Relaxed structures: SiTe2

A uniaxial stress strained SiTe2 along [111]. Positive strain is tensile. The atoms and the rest of the lattice relaxed, so that the only stress is the imposed one.

SiTe2 (Pa-3), relaxed in OFR2 (VASP):
{"group": "Pa-3", "cell": {"a": 6.741}, "sites": [["Si", "4a", 0, 0, 0], ["Te", "8c", 0.1414, 0.6413, 0.8587]]}

SiTe2 (Pa-3), relaxed in HSE06 (our DFT code):
{"group": "Pa-3", "cell": {"a": 6.723}, "sites": [["Si", "4a", 0, 0, 0], ["Te", "8c", 0.1431, 0.6431, 0.8569]]}

SiTe2 (Pa-3), relaxed in HISS (our DFT code):
{"group": "Pa-3", "cell": {"a": 6.699}, "sites": [["Si", "4a", 0, 0, 0], ["Te", "8c", 0.1449, 0.6449, 0.8551]]}

SiTe2 (Pa-3), -1.6% uniaxial strain along [111], relaxed in r2SCAN (our DFT code):
{"group": "R-3", "cell": {"a": 9.661, "c": 11.581}, "sites": [["Si", "3a", 0, 0, 0], ["Si", "9e", 0, 0.5, 0], ["Te", "6c", 0, 0, 0.3585], ["Te", "18f", 0.023, 0.7619, 0.1183]]}

SiTe2 (Pa-3), -1.6% uniaxial strain along [111], relaxed in PBEsol (our DFT code):
{"group": "R-3", "cell": {"a": 9.542, "c": 11.442}, "sites": [["Si", "3a", 0, 0, 0], ["Si", "9e", 0, 0.5, 0], ["Te", "6c", 0, 0, 0.3592], ["Te", "18f", 0.0209, 0.7605, 0.1185]]}

SiTe2 (Pa-3), -1.6% uniaxial strain along [111], relaxed in OFR2 (VASP):
{"group": "R-3", "cell": {"a": 9.582, "c": 11.5}, "sites": [["Si", "3a", 0, 0, 0], ["Si", "9e", 0, 0.5, 0], ["Te", "6c", 0, 0, 0.3592], ["Te", "18f", 0.0216, 0.7611, 0.1185]]}

SiTe2 (Pa-3), -1.6% uniaxial strain along [111], relaxed in HSE06 (our DFT code):
{"group": "R-3", "cell": {"a": 9.555, "c": 11.468}, "sites": [["Si", "3a", 0, 0, 0], ["Si", "9e", 0, 0.5, 0], ["Te", "6c", 0, 0, 0.3579], ["Te", "18f", 0.0242, 0.7624, 0.118]]}

SiTe2 (Pa-3), -1.6% uniaxial strain along [111], relaxed in HISS (our DFT code):
{"group": "R-3", "cell": {"a": 9.519, "c": 11.427}, "sites": [["Si", "3a", 0, 0, 0], ["Si", "9e", 0, 0.5, 0], ["Te", "6c", 0, 0, 0.3559], ["Te", "18f", 0.0265, 0.7635, 0.1176]]}

SiTe2 (Pa-3), -0.8% uniaxial strain along [111], relaxed in r2SCAN (our DFT code):
{"group": "R-3", "cell": {"a": 9.635, "c": 11.675}, "sites": [["Si", "3a", 0, 0, 0], ["Si", "9e", 0, 0.5, 0], ["Te", "6c", 0, 0, 0.358], ["Te", "18f", 0.023, 0.7617, 0.1187]]}

SiTe2 (Pa-3), -0.8% uniaxial strain along [111], relaxed in PBEsol (our DFT code):
{"group": "R-3", "cell": {"a": 9.518, "c": 11.535}, "sites": [["Si", "3a", 0, 0, 0], ["Si", "9e", 0, 0.5, 0], ["Te", "6c", 0, 0, 0.3591], ["Te", "18f", 0.0211, 0.7606, 0.1191]]}

SiTe2 (Pa-3), -0.8% uniaxial strain along [111], relaxed in OFR2 (VASP):
{"group": "R-3", "cell": {"a": 9.555, "c": 11.594}, "sites": [["Si", "3a", 0, 0, 0], ["Si", "9e", 0, 0.5, 0], ["Te", "6c", 0, 0, 0.3588], ["Te", "18f", 0.0218, 0.761, 0.1191]]}

SiTe2 (Pa-3), -0.8% uniaxial strain along [111], relaxed in HSE06 (our DFT code):
{"group": "R-3", "cell": {"a": 9.529, "c": 11.562}, "sites": [["Si", "3a", 0, 0, 0], ["Si", "9e", 0, 0.5, 0], ["Te", "6c", 0, 0, 0.3572], ["Te", "18f", 0.0242, 0.7622, 0.1185]]}

SiTe2 (Pa-3), -0.8% uniaxial strain along [111], relaxed in HISS (our DFT code):
{"group": "R-3", "cell": {"a": 9.495, "c": 11.52}, "sites": [["Si", "3a", 0, 0, 0], ["Si", "9e", 0, 0.5, 0], ["Te", "6c", 0, 0, 0.3553], ["Te", "18f", 0.0265, 0.7634, 0.118]]}

SiTe2 (Pa-3), +0.8% uniaxial strain along [111], relaxed in r2SCAN (our DFT code):
{"group": "R-3", "cell": {"a": 9.589, "c": 11.864}, "sites": [["Si", "3a", 0, 0, 0], ["Si", "9e", 0, 0.5, 0], ["Te", "6c", 0, 0, 0.3575], ["Te", "18f", 0.0229, 0.2617, 0.1198]]}

SiTe2 (Pa-3), +0.8% uniaxial strain along [111], relaxed in PBEsol (our DFT code):
{"group": "R-3", "cell": {"a": 9.472, "c": 11.722}, "sites": [["Si", "3a", 0, 0, 0], ["Si", "9e", 0, 0.5, 0], ["Te", "6c", 0, 0, 0.3592], ["Te", "18f", 0.0212, 0.2607, 0.1202]]}

SiTe2 (Pa-3), +0.8% uniaxial strain along [111], relaxed in OFR2 (VASP):
{"group": "R-3", "cell": {"a": 9.509, "c": 11.781}, "sites": [["Si", "3a", 0, 0, 0], ["Si", "9e", 0, 0.5, 0], ["Te", "6c", 0, 0, 0.3586], ["Te", "18f", 0.0217, 0.261, 0.1202]]}

SiTe2 (Pa-3), +0.8% uniaxial strain along [111], relaxed in HSE06 (our DFT code):
{"group": "R-3", "cell": {"a": 9.485, "c": 11.748}, "sites": [["Si", "3a", 0, 0, 0], ["Si", "9e", 0, 0.5, 0], ["Te", "6c", 0, 0, 0.3567], ["Te", "18f", 0.0241, 0.2622, 0.1194]]}

SiTe2 (Pa-3), +0.8% uniaxial strain along [111], relaxed in HISS (our DFT code):
{"group": "R-3", "cell": {"a": 9.452, "c": 11.706}, "sites": [["Si", "3a", 0, 0, 0], ["Si", "9e", 0, 0.5, 0], ["Te", "6c", 0, 0, 0.3551], ["Te", "18f", 0.0264, 0.2633, 0.119]]}

SiTe2 (Pa-3), +1.6% uniaxial strain along [111], relaxed in r2SCAN (our DFT code):
{"group": "R-3", "cell": {"a": 9.57, "c": 11.958}, "sites": [["Si", "3a", 0, 0, 0], ["Si", "9e", 0, 0.5, 0], ["Te", "6c", 0, 0, 0.3574], ["Te", "18f", 0.0224, 0.2618, 0.1203]]}

SiTe2 (Pa-3), +1.6% uniaxial strain along [111], relaxed in PBEsol (our DFT code):
{"group": "R-3", "cell": {"a": 9.453, "c": 11.815}, "sites": [["Si", "3a", 0, 0, 0], ["Si", "9e", 0, 0.5, 0], ["Te", "6c", 0, 0, 0.3597], ["Te", "18f", 0.0209, 0.2606, 0.121]]}

SiTe2 (Pa-3), +1.6% uniaxial strain along [111], relaxed in OFR2 (VASP):
{"group": "R-3", "cell": {"a": 9.487, "c": 11.874}, "sites": [["Si", "3a", 0, 0, 0], ["Si", "9e", 0, 0.5, 0], ["Te", "6c", 0, 0, 0.3586], ["Te", "18f", 0.0213, 0.2611, 0.1209]]}

SiTe2 (Pa-3), +1.6% uniaxial strain along [111], relaxed in HSE06 (our DFT code):
{"group": "R-3", "cell": {"a": 9.465, "c": 11.841}, "sites": [["Si", "3a", 0, 0, 0], ["Si", "9e", 0, 0.5, 0], ["Te", "6c", 0, 0, 0.3565], ["Te", "18f", 0.0238, 0.2623, 0.1201]]}

SiTe2 (Pa-3), +1.6% uniaxial strain along [111], relaxed in HISS (our DFT code):
{"group": "R-3", "cell": {"a": 9.433, "c": 11.798}, "sites": [["Si", "3a", 0, 0, 0], ["Si", "9e", 0, 0.5, 0], ["Te", "6c", 0, 0, 0.3548], ["Te", "18f", 0.0264, 0.2634, 0.1192]]}

SiTe2 (Pa-3), +1.6% uniaxial strain along [111], other dimensions held, relaxed in r2SCAN (our DFT code):
{"group": "R-3", "cell": {"a": 9.61, "c": 11.958}, "sites": [["Si", "3a", 0, 0, 0], ["Si", "9e", 0, 0.5, 0], ["Te", "6c", 0, 0, 0.3577], ["Te", "18f", 0.0219, 0.2614, 0.1203]]}

SiTe2 (Pa-3), +1.6% uniaxial strain along [111], other dimensions held, relaxed in PBEsol (our DFT code):
{"group": "R-3", "cell": {"a": 9.495, "c": 11.815}, "sites": [["Si", "3a", 0, 0, 0], ["Si", "9e", 0, 0.5, 0], ["Te", "6c", 0, 0, 0.3597], ["Te", "18f", 0.0203, 0.2604, 0.1208]]}

SiTe2 (Pa-3), +1.6% uniaxial strain along [111], other dimensions held, relaxed in OFR2 (VASP):
{"group": "R-3", "cell": {"a": 9.542, "c": 11.874}, "sites": [["Si", "3a", 0, 0, 0], ["Si", "9e", 0, 0.5, 0], ["Te", "6c", 0, 0, 0.359], ["Te", "18f", 0.0204, 0.2606, 0.1207]]}

SiTe2 (Pa-3), +1.6% uniaxial strain along [111], other dimensions held, relaxed in HSE06 (our DFT code):
{"group": "R-3", "cell": {"a": 9.516, "c": 11.841}, "sites": [["Si", "3a", 0, 0, 0], ["Si", "9e", 0, 0.5, 0], ["Te", "6c", 0, 0, 0.3567], ["Te", "18f", 0.0232, 0.262, 0.12]]}

SiTe2 (Pa-3), +1.6% uniaxial strain along [111], other dimensions held, relaxed in HISS (our DFT code):
{"group": "R-3", "cell": {"a": 9.482, "c": 11.798}, "sites": [["Si", "3a", 0, 0, 0], ["Si", "9e", 0, 0.5, 0], ["Te", "6c", 0, 0, 0.3549], ["Te", "18f", 0.0261, 0.2633, 0.1191]]}
